Relaxed structures: MnV2ZrO6

In MnV2ZrO6, one V atom in 8 (site 1 of 2) was replaced by Mg, Ni or Cd. All runs used one cell of 40 atoms, in which the atoms and the lattice relaxed.

MnV2ZrO6 (R3), spin-polarized, relaxed in r2SCAN+rVV10:
{"group": "R3", "cell": {"a": 5.197, "c": 13.924}, "sites": [["Mn", "3a", 0, 0, 0.9999], ["O", "9b", 0.0161, 0.3754, 0.5471], ["O", "9b", 0.0214, 0.6343, 0.0502], ["V", "3a", 0, 0, 0.286], ["V", "3a", 0, 0, 0.7848], ["Zr", "3a", 0, 0, 0.4956]]}

MnV2ZrO6 (R3), spin-polarized, relaxed in HISS:
{"group": "R3", "cell": {"a": 5.216, "c": 13.947}, "sites": [["Mn", "3a", 0, 0, 0.998], ["O", "9b", 0.0391, 0.3489, 0.787], ["O", "9b", 0.0591, 0.7003, 0.2827], ["V", "3a", 0, 0, 0.2145], ["V", "3a", 0, 0, 0.7147], ["Zr", "3a", 0, 0, 0.5054]]}

MnV2ZrO6 (R3), spin-polarized, relaxed in HSE06:
{"group": "R3", "cell": {"a": 5.216, "c": 13.987}, "sites": [["Mn", "3a", 0, 0, 0.0014], ["O", "9b", 0.0153, 0.3725, 0.5465], ["O", "9b", 0.0246, 0.6335, 0.0505], ["V", "3a", 0, 0, 0.2856], ["V", "3a", 0, 0, 0.7854], ["Zr", "3a", 0, 0, 0.4947]]}

Mg substituting for V (site 1 of 2) in MnV2ZrO6 (R3), 1 in 8, spin-polarized, relaxed in r2SCAN:
{"group": "R3", "cell": {"a": 10.411, "c": 13.957}, "sites": [["Mg", "3a", 0, 0, 0.2807], ["Mn", "3a", 0, 0, 0.0028], ["Mn", "9b", 0.1659, 0.3333, 0.3315], ["O", "9b", 0.0217, 0.8411, 0.2118], ["O", "9b", 0.0225, 0.3434, 0.2139], ["O", "9b", 0.0244, 0.6728, 0.7185], ["O", "9b", 0.0278, 0.1773, 0.7174], ["O", "9b", 0.1489, 0.4695, 0.7154], ["O", "9b", 0.1525, 0.669, 0.2152], ["O", "9b", 0.1602, 0.145, 0.8818], ["O", "9b", 0.1606, 0.0176, 0.3856], ["V", "3a", 0, 0, 0.7864], ["V", "9b", 0.0005, 0.5015, 0.2884], ["V", "9b", 0.1678, 0.8315, 0.1185], ["Zr", "3a", 0, 0, 0.4911], ["Zr", "9b", 0.1666, 0.3339, 0.8301]]}

Mg substituting for V (site 1 of 2) in MnV2ZrO6 (R3), 1 in 8, spin-polarized, relaxed in PBEsol:
{"group": "R3", "cell": {"a": 10.283, "c": 13.914}, "sites": [["Mg", "3a", 0, 0, 0.7174], ["Mn", "3a", 0, 0, 0.0033], ["Mn", "9b", 0.0023, 0.5018, 0.0038], ["O", "9b", 0.0055, 0.6925, 0.9504], ["O", "9b", 0.0066, 0.8186, 0.4522], ["O", "9b", 0.007, 0.3194, 0.4511], ["O", "9b", 0.0083, 0.1918, 0.9492], ["O", "9b", 0.0132, 0.161, 0.6134], ["O", "9b", 0.0161, 0.8558, 0.1199], ["O", "9b", 0.1738, 0.0264, 0.2835], ["O", "9b", 0.1748, 0.6898, 0.4528], ["V", "3a", 0, 0, 0.2125], ["V", "9b", 0.0028, 0.501, 0.2129], ["V", "9b", 0.166, 0.8318, 0.0437], ["Zr", "3a", 0, 0, 0.509], ["Zr", "9b", 0.0011, 0.5009, 0.5047]]}

Mg substituting for V (site 1 of 2) in MnV2ZrO6 (R3), 1 in 8, spin-polarized, relaxed in r2SCAN+rVV10:
{"group": "R3", "cell": {"a": 10.393, "c": 13.891}, "sites": [["Mg", "3a", 0, 0, 0.7193], ["Mn", "3a", 0, 0, 0.9968], ["Mn", "9b", 0.1662, 0.3335, 0.3346], ["O", "9b", 0.0028, 0.8191, 0.4518], ["O", "9b", 0.0065, 0.6913, 0.9483], ["O", "9b", 0.0107, 0.3561, 0.1196], ["O", "9b", 0.0125, 0.197, 0.9512], ["O", "9b", 0.0156, 0.8553, 0.1182], ["O", "9b", 0.0175, 0.1604, 0.6149], ["O", "9b", 0.1748, 0.6887, 0.4547], ["O", "9b", 0.1772, 0.0279, 0.2828], ["V", "3a", 0, 0, 0.2137], ["V", "9b", 0.003, 0.5017, 0.2148], ["V", "9b", 0.1659, 0.8319, 0.0451], ["Zr", "3a", 0, 0, 0.5087], ["Zr", "9b", 0.0006, 0.5001, 0.5027]]}

Ni substituting for V (site 1 of 2) in MnV2ZrO6 (R3), 1 in 8, spin-polarized, relaxed in r2SCAN:
{"group": "R3", "cell": {"a": 10.409, "c": 13.916}, "sites": [["Mn", "3a", 0, 0, 0.0031], ["Mn", "9b", 0.1663, 0.3338, 0.3309], ["Ni", "3a", 0, 0, 0.2835], ["O", "9b", 0.0226, 0.8428, 0.2118], ["O", "9b", 0.0235, 0.3451, 0.2131], ["O", "9b", 0.0245, 0.6732, 0.7184], ["O", "9b", 0.0282, 0.1777, 0.7175], ["O", "9b", 0.1492, 0.4696, 0.7152], ["O", "9b", 0.1533, 0.6695, 0.2142], ["O", "9b", 0.1604, 0.1459, 0.8819], ["O", "9b", 0.1614, 0.0177, 0.3835], ["V", "3a", 0, 0, 0.7864], ["V", "9b", 0.001, 0.5021, 0.2881], ["V", "9b", 0.1672, 0.8316, 0.118], ["Zr", "3a", 0, 0, 0.4888], ["Zr", "9b", 0.1666, 0.3353, 0.8308]]}

Ni substituting for V (site 1 of 2) in MnV2ZrO6 (R3), 1 in 8, spin-polarized, relaxed in PBEsol:
{"group": "R3", "cell": {"a": 10.274, "c": 13.864}, "sites": [["Mn", "3a", 0, 0, 0.9968], ["Mn", "9b", 0.1679, 0.8308, 0.3283], ["Ni", "3a", 0, 0, 0.2863], ["O", "9b", 0.0224, 0.3493, 0.215], ["O", "9b", 0.0247, 0.6721, 0.7171], ["O", "9b", 0.025, 0.8442, 0.214], ["O", "9b", 0.0269, 0.1742, 0.7175], ["O", "9b", 0.1499, 0.4744, 0.7175], ["O", "9b", 0.1538, 0.6738, 0.2139], ["O", "9b", 0.1606, 0.1457, 0.8812], ["O", "9b", 0.1638, 0.0134, 0.3841], ["V", "3a", 0, 0, 0.7881], ["V", "9b", 0.0014, 0.5023, 0.2901], ["V", "9b", 0.1674, 0.3352, 0.1201], ["Zr", "3a", 0, 0, 0.4865], ["Zr", "9b", 0.1681, 0.3367, 0.8304]]}

Ni substituting for V (site 1 of 2) in MnV2ZrO6 (R3), 1 in 8, spin-polarized, relaxed in r2SCAN+rVV10:
{"group": "R3", "cell": {"a": 10.391, "c": 13.846}, "sites": [["Mn", "3a", 0, 0, 0.0039], ["Mn", "9b", 0.1667, 0.334, 0.3318], ["Ni", "3a", 0, 0, 0.2836], ["O", "9b", 0.0232, 0.8433, 0.2122], ["O", "9b", 0.0238, 0.346, 0.2133], ["O", "9b", 0.0247, 0.6736, 0.7187], ["O", "9b", 0.0281, 0.1775, 0.7178], ["O", "9b", 0.1491, 0.4697, 0.7156], ["O", "9b", 0.1532, 0.6697, 0.2142], ["O", "9b", 0.1603, 0.1456, 0.8823], ["O", "9b", 0.1615, 0.0178, 0.383], ["V", "3a", 0, 0, 0.7868], ["V", "9b", 0.0012, 0.5021, 0.2883], ["V", "9b", 0.1674, 0.8317, 0.1183], ["Zr", "3a", 0, 0, 0.4891], ["Zr", "9b", 0.1666, 0.3354, 0.8317]]}

Cd substituting for V (site 1 of 2) in MnV2ZrO6 (R3), 1 in 8, spin-polarized, relaxed in r2SCAN:
{"group": "R3", "cell": {"a": 10.471, "c": 14.129}, "sites": [["Cd", "3a", 0, 0, 0.7234], ["Mn", "3a", 0, 0, 0.0004], ["Mn", "9b", 0.004, 0.5025, 0.0024], ["O", "9b", 0.0007, 0.82, 0.4508], ["O", "9b", 0.0032, 0.3519, 0.1167], ["O", "9b", 0.0067, 0.6915, 0.9502], ["O", "9b", 0.0123, 0.195, 0.9494], ["O", "9b", 0.0127, 0.1647, 0.606], ["O", "9b", 0.0177, 0.858, 0.1201], ["O", "9b", 0.1588, 0.6883, 0.456], ["O", "9b", 0.1773, 0.0287, 0.2837], ["V", "3a", 0, 0, 0.2149], ["V", "9b", 0.0017, 0.5006, 0.7131], ["V", "9b", 0.0018, 0.5021, 0.2155], ["Zr", "3a", 0, 0, 0.5053], ["Zr", "9b", 0.1685, 0.3386, 0.8399]]}

Cd substituting for V (site 1 of 2) in MnV2ZrO6 (R3), 1 in 8, spin-polarized, relaxed in PBEsol:
{"group": "R3", "cell": {"a": 10.343, "c": 14.054}, "sites": [["Cd", "3a", 0, 0, 0.7235], ["Mn", "3a", 0, 0, 0.0043], ["Mn", "9b", 0.007, 0.5056, 0.0042], ["O", "9b", 0.0035, 0.8194, 0.4524], ["O", "9b", 0.0058, 0.6929, 0.9518], ["O", "9b", 0.0075, 0.1903, 0.9473], ["O", "9b", 0.0084, 0.3536, 0.1149], ["O", "9b", 0.0089, 0.1657, 0.6067], ["O", "9b", 0.0192, 0.8585, 0.1209], ["O", "9b", 0.1568, 0.6875, 0.4543], ["O", "9b", 0.1737, 0.0267, 0.2844], ["V", "3a", 0, 0, 0.2122], ["V", "9b", 0.0008, 0.5012, 0.711], ["V", "9b", 0.0028, 0.5035, 0.2139], ["Zr", "3a", 0, 0, 0.5078], ["Zr", "9b", 0.1665, 0.3393, 0.8407]]}

Cd substituting for V (site 1 of 2) in MnV2ZrO6 (R3), 1 in 8, spin-polarized, relaxed in r2SCAN+rVV10:
{"group": "R3", "cell": {"a": 10.452, "c": 14.056}, "sites": [["Cd", "3a", 0, 0, 0.276], ["Mn", "3a", 0, 0, 0.0003], ["Mn", "9b", 0.1679, 0.8306, 0.3314], ["O", "9b", 0.0194, 0.3373, 0.2167], ["O", "9b", 0.0216, 0.8252, 0.211], ["O", "9b", 0.0248, 0.6736, 0.7164], ["O", "9b", 0.0286, 0.1771, 0.7161], ["O", "9b", 0.1506, 0.4716, 0.7173], ["O", "9b", 0.1528, 0.6673, 0.2154], ["O", "9b", 0.1597, 0.1415, 0.88], ["O", "9b", 0.1645, 0.0123, 0.3934], ["V", "3a", 0, 0, 0.7851], ["V", "9b", 0.1665, 0.8309, 0.118], ["V", "9b", 0.1671, 0.3348, 0.6203], ["Zr", "3a", 0, 0, 0.4944], ["Zr", "9b", 0.0054, 0.5016, 0.494]]}
